Relaxed structures: MoRuAl4

In MoRuAl4, one Al atom in 24 (next to 9 Al, 2 Mo and 3 Ru) was replaced by Si, Ga or Cd. All runs used one cell of 36 atoms, in which the atoms and the lattice relaxed.

MoRuAl4 (Cmmm), relaxed in r2SCAN (VASP):
{"group": "Cmmm", "cell": {"a": 4.514, "b": 8.492, "c": 4.523}, "sites": [["Al", "4i", 0, 0.3423, 0], ["Al", "4j", 0, 0.1591, 0.5], ["Mo", "2c", 0, 0.5, 0.5], ["Ru", "2a", 0, 0, 0]]}

Si substituting for Al (next to 9 Al, 2 Mo and 3 Ru) in MoRuAl4 (Cmmm), 1 in 24, relaxed in r2SCAN (VASP):
{"group": "Imm2", "cell": {"a": 9.042, "b": 13.536, "c": 8.463}, "sites": [["Al", "2a", 0, 0, 0.834], ["Al", "2b", 0, 0.5, 0.3449], ["Al", "2b", 0, 0.5, 0.6609], ["Al", "4c", 0.2433, 0, 0.3377], ["Al", "4c", 0.2492, 0.5, 0.1575], ["Al", "4d", 0, 0.1617, 0.3369], ["Al", "4d", 0, 0.1666, 0.6547], ["Al", "4d", 0, 0.3323, 0.8454], ["Al", "4d", 0, 0.3325, 0.1605], ["Al", "8e", 0.2462, 0.3312, 0.6614], ["Al", "8e", 0.2484, 0.1651, 0.8422], ["Mo", "4c", 0.2455, 0, 0.0056], ["Mo", "8e", 0.25, 0.3333, 0.9986], ["Ru", "2a", 0, 0, 0.5018], ["Ru", "2b", 0, 0.5, 0.9999], ["Ru", "4d", 0, 0.1632, 0.0054], ["Ru", "4d", 0, 0.3334, 0.498], ["Si", "2a", 0, 0, 0.1465]]}

Si substituting for Al (next to 9 Al, 2 Mo and 3 Ru) in MoRuAl4 (Cmmm), 1 in 24, relaxed in PBEsol (VASP):
{"group": "Imm2", "cell": {"a": 9.026, "b": 13.53, "c": 8.456}, "sites": [["Al", "2a", 0, 0, 0.834], ["Al", "2b", 0, 0.5, 0.3451], ["Al", "2b", 0, 0.5, 0.6608], ["Al", "4c", 0.2435, 0, 0.3376], ["Al", "4c", 0.2486, 0.5, 0.1576], ["Al", "4d", 0, 0.162, 0.3373], ["Al", "4d", 0, 0.1668, 0.6548], ["Al", "4d", 0, 0.3324, 0.8451], ["Al", "4d", 0, 0.3327, 0.1603], ["Al", "8e", 0.2464, 0.3313, 0.6614], ["Al", "8e", 0.2485, 0.1652, 0.8422], ["Mo", "4c", 0.2455, 0, 0.0055], ["Mo", "8e", 0.25, 0.3334, 0.9987], ["Ru", "2a", 0, 0, 0.5023], ["Ru", "2b", 0, 0.5, 0.9994], ["Ru", "4d", 0, 0.1633, 0.0053], ["Ru", "4d", 0, 0.3334, 0.4982], ["Si", "2a", 0, 0, 0.1463]]}

Ga substituting for Al (next to 9 Al, 2 Mo and 3 Ru) in MoRuAl4 (Cmmm), 1 in 24, relaxed in r2SCAN (VASP):
{"group": "Imm2", "cell": {"a": 9.044, "b": 13.553, "c": 8.489}, "sites": [["Al", "2a", 0, 0, 0.8378], ["Al", "2b", 0, 0.5, 0.3437], ["Al", "2b", 0, 0.5, 0.6583], ["Al", "4c", 0.2469, 0, 0.3406], ["Al", "4c", 0.2482, 0.5, 0.159], ["Al", "4d", 0, 0.1648, 0.3429], ["Al", "4d", 0, 0.1672, 0.659], ["Al", "4d", 0, 0.3329, 0.1569], ["Al", "4d", 0, 0.3337, 0.8418], ["Al", "8e", 0.2489, 0.3339, 0.3412], ["Al", "8e", 0.2492, 0.3321, 0.6593], ["Ga", "2a", 0, 0, 0.1576], ["Mo", "4c", 0.2478, 0, 0.0014], ["Mo", "8e", 0.2499, 0.1665, 0.4993], ["Ru", "2a", 0, 0, 0.5062], ["Ru", "2b", 0, 0.5, 0.9983], ["Ru", "4d", 0, 0.1665, 0.9974], ["Ru", "4d", 0, 0.3336, 0.5006]]}

Ga substituting for Al (next to 9 Al, 2 Mo and 3 Ru) in MoRuAl4 (Cmmm), 1 in 24, relaxed in PBEsol (VASP):
{"group": "Imm2", "cell": {"a": 9.031, "b": 13.547, "c": 8.477}, "sites": [["Al", "2a", 0, 0, 0.838], ["Al", "2b", 0, 0.5, 0.344], ["Al", "2b", 0, 0.5, 0.6584], ["Al", "4c", 0.2468, 0, 0.3404], ["Al", "4c", 0.2481, 0.5, 0.159], ["Al", "4d", 0, 0.1648, 0.3425], ["Al", "4d", 0, 0.1673, 0.6587], ["Al", "4d", 0, 0.333, 0.157], ["Al", "4d", 0, 0.3336, 0.8419], ["Al", "8e", 0.2491, 0.3338, 0.3412], ["Al", "8e", 0.2493, 0.3322, 0.6593], ["Ga", "2a", 0, 0, 0.1573], ["Mo", "4c", 0.2478, 0, 0.0014], ["Mo", "8e", 0.2498, 0.1664, 0.4993], ["Ru", "2a", 0, 0, 0.5061], ["Ru", "2b", 0, 0.5, 0.9982], ["Ru", "4d", 0, 0.1665, 0.9978], ["Ru", "4d", 0, 0.3336, 0.5005]]}

Cd substituting for Al (next to 9 Al, 2 Mo and 3 Ru) in MoRuAl4 (Cmmm), 1 in 24, relaxed in r2SCAN (VASP):
{"group": "Imm2", "cell": {"a": 9.068, "b": 13.526, "c": 8.583}, "sites": [["Al", "2a", 0, 0, 0.8359], ["Al", "2b", 0, 0.5, 0.339], ["Al", "2b", 0, 0.5, 0.6503], ["Al", "4c", 0.2401, 0.5, 0.8461], ["Al", "4c", 0.2457, 0.5, 0.1624], ["Al", "4d", 0, 0.171, 0.6648], ["Al", "4d", 0, 0.1724, 0.3544], ["Al", "4d", 0, 0.3336, 0.1511], ["Al", "4d", 0, 0.3373, 0.8386], ["Al", "8e", 0.2448, 0.3315, 0.3386], ["Al", "8e", 0.2482, 0.167, 0.1557], ["Cd", "2a", 0, 0, 0.178], ["Mo", "4c", 0.2489, 0, 0.9936], ["Mo", "8e", 0.2491, 0.1654, 0.4998], ["Ru", "2a", 0, 0, 0.5199], ["Ru", "2b", 0, 0.5, 0.0015], ["Ru", "4d", 0, 0.1692, 0.9853], ["Ru", "4d", 0, 0.3358, 0.5032]]}

Cd substituting for Al (next to 9 Al, 2 Mo and 3 Ru) in MoRuAl4 (Cmmm), 1 in 24, relaxed in PBEsol (VASP):
{"group": "Imm2", "cell": {"a": 9.046, "b": 13.522, "c": 8.569}, "sites": [["Al", "2a", 0, 0, 0.3486], ["Al", "2a", 0, 0, 0.6603], ["Al", "2b", 0, 0.5, 0.1621], ["Al", "4c", 0.2432, 0, 0.154], ["Al", "4c", 0.2463, 0, 0.8379], ["Al", "4d", 0, 0.1632, 0.1613], ["Al", "4d", 0, 0.167, 0.8484], ["Al", "4d", 0, 0.3294, 0.6464], ["Al", "4d", 0, 0.3298, 0.3359], ["Al", "8e", 0.2452, 0.1685, 0.6611], ["Al", "8e", 0.2477, 0.3333, 0.8442], ["Cd", "2b", 0, 0.5, 0.8247], ["Mo", "4c", 0.2496, 0.5, 0.0065], ["Mo", "8e", 0.2494, 0.3343, 0.4998], ["Ru", "2a", 0, 0, 0.9992], ["Ru", "2b", 0, 0.5, 0.4823], ["Ru", "4d", 0, 0.1648, 0.4966], ["Ru", "4d", 0, 0.3306, 0.0142]]}
